Relaxed structures: Ga3B2P3Sb2

Hydrostatic pressure was applied to Ga3B2P3Sb2. The atoms and the lattice relaxed at each pressure.

Ga3B2P3Sb2 (R3m), at 2 GPa, relaxed in PBE (VASP):
{"group": "R3m", "cell": {"a": 3.775, "c": 47.4}, "sites": [["B", "3a", 0, 0, 0.0017], ["B", "3a", 0, 0, 0.3991], ["Ga", "3a", 0, 0, 0.1933], ["Ga", "3a", 0, 0, 0.6095], ["Ga", "3a", 0, 0, 0.7933], ["P", "3a", 0, 0, 0.1444], ["P", "3a", 0, 0, 0.7436], ["P", "3a", 0, 0, 0.9603], ["Sb", "3a", 0, 0, 0.351], ["Sb", "3a", 0, 0, 0.5539]]}

Ga3B2P3Sb2 (R3m), at 4 GPa, relaxed in PBE (VASP):
{"group": "R3m", "cell": {"a": 3.741, "c": 47.159}, "sites": [["B", "3a", 0, 0, 0.6008], ["B", "3a", 0, 0, 0.9983], ["Ga", "3a", 0, 0, 0.2069], ["Ga", "3a", 0, 0, 0.3905], ["Ga", "3a", 0, 0, 0.8069], ["P", "3a", 0, 0, 0.0396], ["P", "3a", 0, 0, 0.2565], ["P", "3a", 0, 0, 0.8557], ["Sb", "3a", 0, 0, 0.4459], ["Sb", "3a", 0, 0, 0.6489]]}

Ga3B2P3Sb2 (R3m), at 8 GPa, relaxed in PBE (VASP):
{"group": "R3m", "cell": {"a": 3.687, "c": 46.684}, "sites": [["B", "3a", 0, 0, 0.0018], ["B", "3a", 0, 0, 0.3993], ["Ga", "3a", 0, 0, 0.1929], ["Ga", "3a", 0, 0, 0.6094], ["Ga", "3a", 0, 0, 0.7929], ["P", "3a", 0, 0, 0.1443], ["P", "3a", 0, 0, 0.7435], ["P", "3a", 0, 0, 0.9604], ["Sb", "3a", 0, 0, 0.3512], ["Sb", "3a", 0, 0, 0.5543]]}
